Relaxed structures: ScTi5Co6

One point defect at a time was put into ScTi5Co6: Ti vacancy (site 1 of 3); Co-on-Ti antisite (site 2 of 3); Sc-on-Co antisite (next to 6 Co, 1 Sc and 7 Ti). The perfect cell has 24 atoms. Its lattice was held, and the atoms relaxed.

ScTi5Co6 (Immm), spin-polarized, relaxed in r2SCAN+rVV10:
{"group": "Immm", "cell": {"a": 4.246, "b": 6.017, "c": 12.742}, "sites": [["Co", "4h", 0, 0.2384, 0.5], ["Co", "8l", 0, 0.2557, 0.1708], ["Sc", "2a", 0, 0, 0], ["Ti", "2d", 0, 0.5, 0], ["Ti", "4i", 0, 0, 0.3333], ["Ti", "4j", 0, 0.5, 0.3325]]}

A neutral Ti vacancy (site 1 of 3) in ScTi5Co6 (Immm), 24-atom cell, spin-polarized, relaxed in r2SCAN:
{"group": "C2/m", "cell": {"a": 7.388, "b": 12.784, "c": 7.388, "beta": 109.57}, "sites": [["Co", "4i", 0.1092, 0, 0.8583], ["Co", "4i", 0.1419, 0.5, 0.392], ["Co", "8j", 0.1249, 0.1695, 0.3775], ["Co", "8j", 0.1263, 0.3182, 0.8706], ["Sc", "4i", 0.2292, 0.5, 0.7665], ["Ti", "2c", 0, 0, 0.5], ["Ti", "4g", 0, 0.1655, 0], ["Ti", "4h", 0, 0.3283, 0.5], ["Ti", "8j", 0.2392, 0.3406, 0.2395]]}

A neutral Ti vacancy (site 1 of 3) in ScTi5Co6 (Immm), 24-atom cell, spin-polarized, relaxed in PBEsol:
{"group": "C2/m", "cell": {"a": 7.257, "b": 12.572, "c": 7.257, "beta": 109.46}, "sites": [["Co", "4i", 0.0783, 0.5, 0.3431], ["Co", "4i", 0.1523, 0, 0.9219], ["Co", "8j", 0.1278, 0.1947, 0.3601], ["Co", "8j", 0.1309, 0.3318, 0.8772], ["Sc", "4i", 0.1976, 0, 0.2958], ["Ti", "2b", 0, 0.5, 0], ["Ti", "4g", 0, 0.1769, 0], ["Ti", "4h", 0, 0.3372, 0.5], ["Ti", "8j", 0.2287, 0.1501, 0.7323]]}

A neutral Ti vacancy (site 1 of 3) in ScTi5Co6 (Immm), 24-atom cell, spin-polarized, relaxed in r2SCAN+rVV10:
{"group": "C2/m", "cell": {"a": 7.365, "b": 12.742, "c": 7.365, "beta": 109.58}, "sites": [["Co", "4i", 0.1094, 0, 0.8585], ["Co", "4i", 0.1417, 0.5, 0.3919], ["Co", "8j", 0.125, 0.1694, 0.3774], ["Co", "8j", 0.1262, 0.3184, 0.8707], ["Sc", "4i", 0.2289, 0.5, 0.7668], ["Ti", "2c", 0, 0, 0.5], ["Ti", "4g", 0, 0.1655, 0], ["Ti", "4h", 0, 0.3283, 0.5], ["Ti", "8j", 0.2388, 0.3408, 0.2392]]}

A neutral Co-on-Ti antisite (site 2 of 3) in ScTi5Co6 (Immm), 24-atom cell, spin-polarized, relaxed in r2SCAN:
24
Lattice="-2.13 3.0181 -6.3922 -2.13 3.0181 6.3922 4.2601 6.0361 0" pbc="T T T"
Ti 0 6.036 -4.303
Co -2.131 4.58 -4.238
Co 2.131 7.492 -4.238
Co 0.027 4.528 -2.177
Co -0.027 7.544 -2.177
Co -2.13 3.018 -2.139
Ti -2.117 5.964 -2.14
Ti 2.117 6.108 -2.14
Ti -0.057 3.018 -0.068
Ti 0.057 9.054 -0.068
Co -2.133 4.474 0.023
Co 2.133 4.456 -0.012
Co -2.133 7.616 -0.012
Co 2.133 7.598 0.023
Sc 0 6.036 0.053
Ti -2.13 3.018 2.127
Co -0.002 4.477 2.195
Ti -2.2 6.034 2.209
Ti 2.2 6.038 2.209
Co 0.002 7.595 2.195
Co -2.106 4.539 4.213
Co 2.106 7.533 4.213
Ti 0 6.036 4.255
Sc -2.13 3.018 6.391

A neutral Co-on-Ti antisite (site 2 of 3) in ScTi5Co6 (Immm), 24-atom cell, spin-polarized, relaxed in PBEsol:
24
Lattice="-2.0951 2.9624 -6.2862 -2.0951 2.9624 6.2862 4.1903 5.9249 0" pbc="T T T"
Co -2.079 4.584 -4.275
Ti 0 5.925 -4.308
Co 2.079 7.265 -4.275
Co -2.095 2.962 -2.112
Co 0.145 4.533 -2.148
Ti -2.063 5.653 -2.103
Ti 2.063 6.197 -2.103
Co -0.145 7.317 -2.148
Ti -0.145 2.982 -0.21
Ti 0.145 8.868 -0.21
Co 2.099 4.378 -0.034
Co -2.099 7.472 -0.034
Co -2.099 4.404 0.144
Co 2.099 7.446 0.144
Sc 0 5.925 0.16
Ti -2.095 2.962 2.11
Co 0.001 4.368 2.177
Co -0.001 7.482 2.177
Ti -2.307 5.936 2.318
Ti 2.307 5.913 2.318
Co -1.957 4.392 4.128
Co 1.957 7.458 4.128
Ti 0 5.925 4.162
Sc -2.095 2.962 6.281

A neutral Co-on-Ti antisite (site 2 of 3) in ScTi5Co6 (Immm), 24-atom cell, spin-polarized, relaxed in r2SCAN+rVV10:
24
Lattice="-2.1231 3.0086 -6.3711 -2.1231 3.0086 6.3711 4.2461 6.0173 0" pbc="T T T"
Ti 0 6.017 -4.288
Co -2.126 4.564 -4.225
Co 2.126 7.471 -4.225
Co 0.028 4.514 -2.167
Co -0.028 7.52 -2.167
Co -2.123 3.009 -2.133
Ti -2.11 5.944 -2.133
Ti 2.11 6.091 -2.133
Ti -0.056 3.009 -0.068
Ti 0.056 9.026 -0.068
Co 2.126 4.443 -0.012
Co -2.126 4.46 0.021
Co -2.126 7.591 -0.012
Co 2.126 7.574 0.021
Sc 0 6.017 0.055
Ti -2.123 3.009 2.12
Co -0.002 4.462 2.188
Ti -2.193 6.017 2.201
Ti 2.193 6.018 2.201
Co 0.002 7.573 2.188
Co -2.1 4.525 4.199
Ti 0 6.017 4.24
Co 2.1 7.51 4.199
Sc -2.123 3.009 6.368

A neutral Sc-on-Co antisite (next to 6 Co, 1 Sc and 7 Ti) in ScTi5Co6 (Immm), 24-atom cell, spin-polarized, relaxed in r2SCAN:
24
Lattice="-2.13 3.0181 -6.3922 -2.13 3.0181 6.3922 4.2601 6.0361 0" pbc="T T T"
Ti 0.089 6.088 -4.263
Sc -2.127 4.521 -4.245
Co 2.136 7.548 -4.201
Co 0.003 4.504 -2.198
Co -0.004 7.581 -2.153
Ti 2.118 6.028 -2.131
Ti -2.116 6.106 -2.061
Ti 2.116 8.998 -2.048
Ti 0.011 3.083 -0.087
Co -2.128 4.463 0.004
Co 2.13 4.463 -0.027
Sc 0.009 6.052 -0.006
Co -2.134 7.627 0.008
Co 2.136 7.612 0.018
Ti -0.007 9.047 -0.008
Ti -2.021 5.986 2.139
Ti 2.021 5.981 2.143
Ti 2.043 9.095 2.138
Co -0.007 4.451 2.193
Co -0.001 7.59 2.182
Co -2.127 4.563 4.216
Co 2.12 7.492 4.194
Ti 0.007 6.05 4.276
Sc 2.121 8.992 6.31

A neutral Sc-on-Co antisite (next to 6 Co, 1 Sc and 7 Ti) in ScTi5Co6 (Immm), 24-atom cell, spin-polarized, relaxed in PBEsol:
24
Lattice="-2.0951 2.9624 -6.2862 -2.0951 2.9624 6.2862 4.1903 5.9249 0" pbc="T T T"
Sc -2.087 4.472 -4.175
Ti 0.099 5.981 -4.202
Co 2.071 7.406 -4.054
Co 0.045 4.398 -2.205
Ti 2.08 5.914 -2.084
Co -0.006 7.451 -2.103
Ti -2.079 5.974 -2.024
Ti 2.086 8.839 -2.015
Ti 0.001 3.032 -0.088
Co -2.11 4.344 -0.011
Co 2.094 4.377 -0.045
Sc -0.005 5.925 -0.006
Co -2.093 7.505 -0.018
Co 2.079 7.454 0.005
Ti -0.006 8.873 -0.009
Ti -1.995 5.87 2.099
Ti 1.997 5.88 2.105
Ti 2.003 8.943 2.085
Co 0.035 4.398 2.237
Co 0.002 7.45 2.16
Co -2.086 4.479 4.13
Co 2.058 7.363 4.084
Ti 0.009 5.94 4.214
Sc 2.094 8.817 6.208

A neutral Sc-on-Co antisite (next to 6 Co, 1 Sc and 7 Ti) in ScTi5Co6 (Immm), 24-atom cell, spin-polarized, relaxed in r2SCAN+rVV10:
24
Lattice="-2.1231 3.0086 -6.3711 -2.1231 3.0086 6.3711 4.2461 6.0173 0" pbc="T T T"
Sc -2.12 4.507 -4.23
Ti 0.088 6.068 -4.249
Co 2.129 7.525 -4.19
Co 0.004 4.492 -2.19
Ti 2.112 6.009 -2.123
Ti -2.11 6.086 -2.054
Co -0.004 7.556 -2.145
Ti 2.11 8.97 -2.044
Ti 0.011 3.073 -0.086
Co -2.121 4.45 0.004
Co 2.124 4.451 -0.026
Sc 0.009 6.033 -0.006
Co -2.126 7.603 0.01
Co 2.128 7.586 0.019
Ti -0.007 9.019 -0.008
Ti -2.015 5.969 2.131
Ti 2.015 5.963 2.135
Ti 2.038 9.065 2.131
Co -0.006 4.438 2.184
Co -0.001 7.566 2.173
Co -2.121 4.549 4.202
Co 2.112 7.468 4.183
Ti 0.006 6.03 4.261
Sc 2.114 8.966 6.291
